Relaxed structures: In2Ga2PSb3

In In2Ga2PSb3, one Sb atom in 12 (site 3 of 3) was replaced by Si or Sn. All runs used one cell of 32 atoms, in which the atoms and the lattice relaxed.

In2Ga2PSb3 (Pmm2), relaxed in r2SCAN (VASP):
{"group": "Pmm2", "cell": {"a": 4.346, "b": 4.378, "c": 12.414}, "sites": [["Ga", "1a", 0, 0, 0.5067], ["Ga", "1a", 0, 0, 0.9824], ["In", "1d", 0.5, 0.5, 0.2438], ["In", "1d", 0.5, 0.5, 0.7693], ["P", "1c", 0.5, 0, 0.8833], ["Sb", "1b", 0, 0.5, 0.1031], ["Sb", "1b", 0, 0.5, 0.6278], ["Sb", "1c", 0.5, 0, 0.3836]]}

In2Ga2PSb3 (Pmm2), relaxed in PBEsol (VASP):
{"group": "Pmm2", "cell": {"a": 4.326, "b": 4.363, "c": 12.348}, "sites": [["Ga", "1b", 0, 0.5, 0.5068], ["Ga", "1b", 0, 0.5, 0.982], ["In", "1c", 0.5, 0, 0.2437], ["In", "1c", 0.5, 0, 0.7699], ["P", "1d", 0.5, 0.5, 0.8835], ["Sb", "1a", 0, 0, 0.1028], ["Sb", "1a", 0, 0, 0.628], ["Sb", "1d", 0.5, 0.5, 0.3833]]}

In2Ga2PSb3 (Pmm2), relaxed in SG4 (VASP):
{"group": "Pmm2", "cell": {"a": 4.316, "b": 4.358, "c": 12.326}, "sites": [["Ga", "1a", 0, 0, 0.507], ["Ga", "1a", 0, 0, 0.9815], ["In", "1d", 0.5, 0.5, 0.2436], ["In", "1d", 0.5, 0.5, 0.7705], ["P", "1c", 0.5, 0, 0.8837], ["Sb", "1b", 0, 0.5, 0.1022], ["Sb", "1b", 0, 0.5, 0.628], ["Sb", "1c", 0.5, 0, 0.3835]]}

Si substituting for Sb (site 3 of 3) in In2Ga2PSb3 (Pmm2), 1 in 12, relaxed in r2SCAN (VASP):
{"group": "Fmm2", "cell": {"a": 8.618, "b": 17.339, "c": 24.844}, "sites": [["Ga", "8b", 0.25, 0.25, 0.2588], ["Ga", "8b", 0.25, 0.25, 0.4982], ["Ga", "8d", 0.2336, 0, 0.2546], ["Ga", "8d", 0.2497, 0, 0.9971], ["In", "8c", 0, 0.1145, 0.1353], ["In", "8c", 0, 0.1237, 0.6283], ["In", "8c", 0, 0.125, 0.8639], ["In", "8c", 0, 0.1257, 0.3646], ["P", "16e", 0.249, 0.1249, 0.3066], ["Sb", "4a", 0, 0, 0.4355], ["Sb", "4a", 0, 0, 0.6993], ["Sb", "4a", 0, 0, 0.935], ["Sb", "8c", 0, 0.2493, 0.1968], ["Sb", "8c", 0, 0.2499, 0.9362], ["Sb", "16e", 0.2439, 0.1243, 0.059], ["Si", "4a", 0, 0, 0.2002]]}

Si substituting for Sb (site 3 of 3) in In2Ga2PSb3 (Pmm2), 1 in 12, relaxed in PBEsol (VASP):
{"group": "Fmm2", "cell": {"a": 8.577, "b": 17.272, "c": 24.701}, "sites": [["Ga", "8b", 0.25, 0.25, 0.0019], ["Ga", "8b", 0.25, 0.25, 0.241], ["Ga", "8d", 0.2339, 0, 0.2451], ["Ga", "8d", 0.2496, 0, 0.5028], ["In", "8c", 0, 0.1145, 0.3644], ["In", "8c", 0, 0.1235, 0.8717], ["In", "8c", 0, 0.125, 0.6362], ["In", "8c", 0, 0.1255, 0.1356], ["P", "16e", 0.2491, 0.1247, 0.1936], ["Sb", "4a", 0, 0, 0.0646], ["Sb", "4a", 0, 0, 0.5651], ["Sb", "4a", 0, 0, 0.8005], ["Sb", "8c", 0, 0.2495, 0.3033], ["Sb", "8c", 0, 0.25, 0.5641], ["Sb", "16e", 0.2432, 0.1244, 0.4409], ["Si", "4a", 0, 0, 0.2995]]}

Si substituting for Sb (site 3 of 3) in In2Ga2PSb3 (Pmm2), 1 in 12, relaxed in SG4 (VASP):
{"group": "Fmm2", "cell": {"a": 8.561, "b": 17.233, "c": 24.657}, "sites": [["Ga", "8b", 0.25, 0.25, 0.2591], ["Ga", "8b", 0.25, 0.25, 0.4982], ["Ga", "8d", 0.2338, 0, 0.2552], ["Ga", "8d", 0.2495, 0, 0.9971], ["In", "8c", 0, 0.1143, 0.1359], ["In", "8c", 0, 0.1232, 0.6281], ["In", "8c", 0, 0.1252, 0.8635], ["In", "8c", 0, 0.1255, 0.3641], ["P", "16e", 0.2492, 0.1247, 0.3062], ["Sb", "4a", 0, 0, 0.4354], ["Sb", "4a", 0, 0, 0.6998], ["Sb", "4a", 0, 0, 0.9347], ["Sb", "8c", 0, 0.2498, 0.1968], ["Sb", "8c", 0, 0.2499, 0.436], ["Sb", "16e", 0.2426, 0.1243, 0.0591], ["Si", "4a", 0, 0, 0.201]]}

Sn substituting for Sb (site 3 of 3) in In2Ga2PSb3 (Pmm2), 1 in 12, relaxed in r2SCAN (VASP):
{"group": "Fmm2", "cell": {"a": 8.745, "b": 17.236, "c": 25.043}, "sites": [["Ga", "8b", 0.25, 0.25, 0.259], ["Ga", "8b", 0.25, 0.25, 0.4963], ["Ga", "8d", 0.2465, 0, 0.2585], ["Ga", "8d", 0.2491, 0, 0.4964], ["In", "8c", 0, 0.1211, 0.1277], ["In", "8c", 0, 0.1244, 0.628], ["In", "8c", 0, 0.1255, 0.3645], ["In", "8c", 0, 0.1258, 0.8655], ["P", "16e", 0.2484, 0.1255, 0.8086], ["Sb", "4a", 0, 0, 0.4355], ["Sb", "4a", 0, 0, 0.6999], ["Sb", "4a", 0, 0, 0.9362], ["Sb", "8c", 0, 0.2488, 0.1982], ["Sb", "8c", 0, 0.2496, 0.4365], ["Sb", "16e", 0.2498, 0.1253, 0.0582], ["Sn", "4a", 0, 0, 0.2002]]}

Sn substituting for Sb (site 3 of 3) in In2Ga2PSb3 (Pmm2), 1 in 12, relaxed in PBEsol (VASP):
{"group": "Fmm2", "cell": {"a": 8.713, "b": 17.156, "c": 24.914}, "sites": [["Ga", "8b", 0.25, 0.25, 0.0039], ["Ga", "8b", 0.25, 0.25, 0.2408], ["Ga", "8d", 0.2466, 0, 0.2413], ["Ga", "8d", 0.2491, 0, 0.0037], ["In", "8c", 0, 0.121, 0.3722], ["In", "8c", 0, 0.1244, 0.872], ["In", "8c", 0, 0.1254, 0.1358], ["In", "8c", 0, 0.1258, 0.6347], ["P", "16e", 0.2483, 0.1254, 0.6915], ["Sb", "4a", 0, 0, 0.0646], ["Sb", "4a", 0, 0, 0.5638], ["Sb", "4a", 0, 0, 0.8], ["Sb", "8c", 0, 0.2487, 0.3017], ["Sb", "8c", 0, 0.2496, 0.0636], ["Sb", "16e", 0.2497, 0.1254, 0.4417], ["Sn", "4a", 0, 0, 0.2996]]}

Sn substituting for Sb (site 3 of 3) in In2Ga2PSb3 (Pmm2), 1 in 12, relaxed in SG4 (VASP):
{"group": "Fmm2", "cell": {"a": 8.702, "b": 17.105, "c": 24.887}, "sites": [["Ga", "8b", 0.25, 0.25, 0.2593], ["Ga", "8b", 0.25, 0.25, 0.4961], ["Ga", "8d", 0.247, 0, 0.2591], ["Ga", "8d", 0.249, 0, 0.4961], ["In", "8c", 0, 0.1207, 0.1277], ["In", "8c", 0, 0.1245, 0.6281], ["In", "8c", 0, 0.1255, 0.3638], ["In", "8c", 0, 0.1259, 0.8651], ["P", "16e", 0.2482, 0.1255, 0.8085], ["Sb", "4a", 0, 0, 0.4353], ["Sb", "4a", 0, 0, 0.7003], ["Sb", "4a", 0, 0, 0.9362], ["Sb", "8c", 0, 0.2485, 0.1985], ["Sb", "8c", 0, 0.2494, 0.4365], ["Sb", "16e", 0.2499, 0.1253, 0.0582], ["Sn", "4a", 0, 0, 0.201]]}
